Tetragonal YPdGaO4 from first principles

This crystal was modelled from LaPdInO4 (I4mm; itself made from La2CuO4 by substitution) by replacing La by Y, then replacing In by Ga.

How was it computed?
Structure relaxed by PBE in the program VASP. Relaxed separately: the machine-learned potential MACE-MPA-0.

Computing times, on virtual CPUs of a shared server
Method | k-points | One run
PBE (VASP) | 10×10×10 | 3.8 min on 1 CPU
MACE-MPA-0 | n/a | under 1 s on 1 CPU
One run is the wall time to compute the 7-atom cell from scratch, at fixed geometry with those k-points, plus any analysis of its bands, orbitals and charges, which differs between methods.

A machine-learned potential finds that this structure, once disturbed, distorts and gains at least 144 meV per atom. The density of states is a broadened average over interpolated bands, and can be 20% or more from the value at the Fermi level itself. The orbitals' densities at the program's own Fermi level add up to more than the PBE density of states. Two such values in three are over 10% too low, and some by half.

Where are the atoms?
The crystal is tetragonal (I4mm). Its primitive cell in fractional coordinates:
a, b, c = 3.885, 3.885, 6.894 Å; α, β, γ = 106.36°, 73.64°, 90°
O 0.9658 0.5342 0.0685
O 0.4658 0.0342 0.0685
O 0.745 0.755 0.51
O 0.245 0.255 0.51
Pd 0.0016 0.9984 0.9968
Ga 0.7135 0.2865 0.573
Y 0.3634 0.6366 0.2731

What is known of its stability?
At 0 K, MACE-MPA-0 finds almost no stiffness against one strain.

What does the calculation predict?
Property | Method and value
Formation energy (eV/atom) | PBE gives −1.755, MACE-MPA-0 gives −1.898
Volume per atom (Å³) | PBE gives 13.63, MACE-MPA-0 gives 12.81
Density of states at E_F (states/eV per atom) | PBE gives 0.14

It has no band gap in PBE, and the states at the Fermi level are mainly Pd d and O p.